Relaxed structures: Sc6Sn2O

One point defect at a time was put into Sc6Sn2O: Sn-on-Sc antisite; Sc-on-Sn antisite; H interstitial. The perfect cell has 27 atoms. Its lattice was held, and the atoms relaxed.

A neutral Sn-on-Sc antisite in Sc6Sn2O (P-3m1), 27-atom cell, relaxed in r2SCAN (doubtful: the result may have an error that comes from the set-up or the analysis):
27
Lattice="6.3232 0 5.151 -3.1616 5.476 5.151 -3.1616 -5.476 5.151" pbc="T T T"
Sc -0.035 -1.822 3.849
Sc -1.523 0.936 3.862
Sc 1.574 0.94 3.895
O -3.156 -5.443 5.142
O -0.013 -0.025 5.143
Sc -3.273 -3.6 6.367
Sc 1.533 -1 6.408
Sc -1.665 -0.872 6.378
Sc 4.749 -0.924 6.354
Sc 0.035 1.806 6.449
Sn -3.071 1.919 6.424
Sc -1.544 4.65 6.42
Sn -0.05 -3.616 6.481
Sn 3.114 1.686 6.481
Sn 3.188 -1.856 8.807
Sc 1.524 -4.606 9
Sc -4.787 0.941 8.993
Sc -1.636 0.984 8.986
Sn -0.003 3.647 8.964
Sc 3.161 3.645 9.022
Sc 0.08 -1.799 9.114
Sc 1.631 0.824 9.08
Sn -3.067 -1.854 9.181
O -0.2 0.104 10.156
Sc 0.041 1.758 11.534
Sc -1.483 -0.905 11.623
Sn 1.716 -0.995 11.927

A neutral Sn-on-Sc antisite in Sc6Sn2O (P-3m1), 27-atom cell, relaxed in PBEsol (doubtful: the result may have an error that comes from the set-up or the analysis):
27
Lattice="6.2631 0 5.0896 -3.1315 5.424 5.0896 -3.1315 -5.424 5.0896" pbc="T T T"
Sc -0.039 -1.802 3.809
Sc -1.509 0.925 3.823
Sc 1.559 0.925 3.849
O -3.126 -5.396 5.082
O -0.007 -0.024 5.089
Sc -3.233 -3.567 6.295
Sc 1.523 -0.987 6.333
Sc -1.64 -0.87 6.306
Sc 4.704 -0.911 6.285
Sn -3.051 1.893 6.349
Sc -1.534 4.599 6.339
Sn -0.044 -3.588 6.398
Sn 3.089 1.684 6.403
Sc 0.034 1.786 6.367
Sn 3.155 -1.835 8.722
Sc 1.512 -4.566 8.898
Sc -4.741 0.933 8.89
Sc -1.622 0.983 8.886
Sn -0.002 3.608 8.862
Sc 3.132 3.611 8.916
Sc 0.077 -1.786 9.002
Sc 1.612 0.824 8.97
Sn -3.037 -1.834 9.055
O -0.185 0.091 10.032
Sc 0.036 1.746 11.396
Sc -1.479 -0.895 11.478
Sn 1.685 -0.971 11.749

A neutral Sc-on-Sn antisite in Sc6Sn2O (P-3m1), 27-atom cell, relaxed in r2SCAN:
{"group": "R3", "cell": {"a": 10.952, "c": 15.453}, "sites": [["O", "9b", 0.007, 0.6729, 0.6668], ["Sc", "3a", 0, 0, 0.419], ["Sc", "9b", 0.0013, 0.8358, 0.9182], ["Sc", "9b", 0.0038, 0.836, 0.5824], ["Sc", "9b", 0.1646, 0.3338, 0.7486], ["Sc", "9b", 0.1647, 0.8312, 0.0832], ["Sc", "9b", 0.165, 0.8314, 0.4133], ["Sc", "9b", 0.1673, 0.6709, 0.9207], ["Sn", "3a", 0, 0, 0.086], ["Sn", "3a", 0, 0, 0.7527], ["Sn", "9b", 0.0007, 0.3339, 0.2475]]}

A neutral Sc-on-Sn antisite in Sc6Sn2O (P-3m1), 27-atom cell, relaxed in PBEsol:
{"group": "R3", "cell": {"a": 10.848, "c": 15.269}, "sites": [["O", "9b", 0.0062, 0.672, 0.667], ["Sc", "3a", 0, 0, 0.418], ["Sc", "9b", 0.0006, 0.5026, 0.7496], ["Sc", "9b", 0.0007, 0.8352, 0.9182], ["Sc", "9b", 0.0036, 0.8358, 0.5834], ["Sc", "9b", 0.1642, 0.3339, 0.7486], ["Sc", "9b", 0.1649, 0.8312, 0.4134], ["Sc", "9b", 0.1669, 0.6705, 0.9201], ["Sn", "3a", 0, 0, 0.0856], ["Sn", "3a", 0, 0, 0.7523], ["Sn", "9b", 0.0007, 0.3338, 0.2477]]}

A neutral H interstitial in Sc6Sn2O (P-3m1), 27-atom cell, relaxed in r2SCAN:
{"group": "R-3", "cell": {"a": 10.952, "c": 15.453}, "sites": [["H", "3b", 0, 0, 0.5], ["O", "3a", 0, 0, 0], ["O", "6c", 0, 0, 0.3332], ["Sc", "18f", 0.0003, 0.8322, 0.4149], ["Sc", "18f", 0.0005, 0.8332, 0.7482], ["Sc", "18f", 0.0007, 0.1677, 0.9185], ["Sn", "18f", 0.0001, 0.6673, 0.5806]]}

A neutral H interstitial in Sc6Sn2O (P-3m1), 27-atom cell, relaxed in PBEsol:
{"group": "R-3", "cell": {"a": 10.848, "c": 15.269}, "sites": [["H", "3b", 0, 0, 0.5], ["O", "3a", 0, 0, 0], ["O", "6c", 0, 0, 0.333], ["Sc", "18f", 0.0003, 0.8326, 0.4146], ["Sc", "18f", 0.0005, 0.8334, 0.7481], ["Sc", "18f", 0.0007, 0.1674, 0.9187], ["Sn", "18f", 0.0001, 0.6674, 0.5807]]}
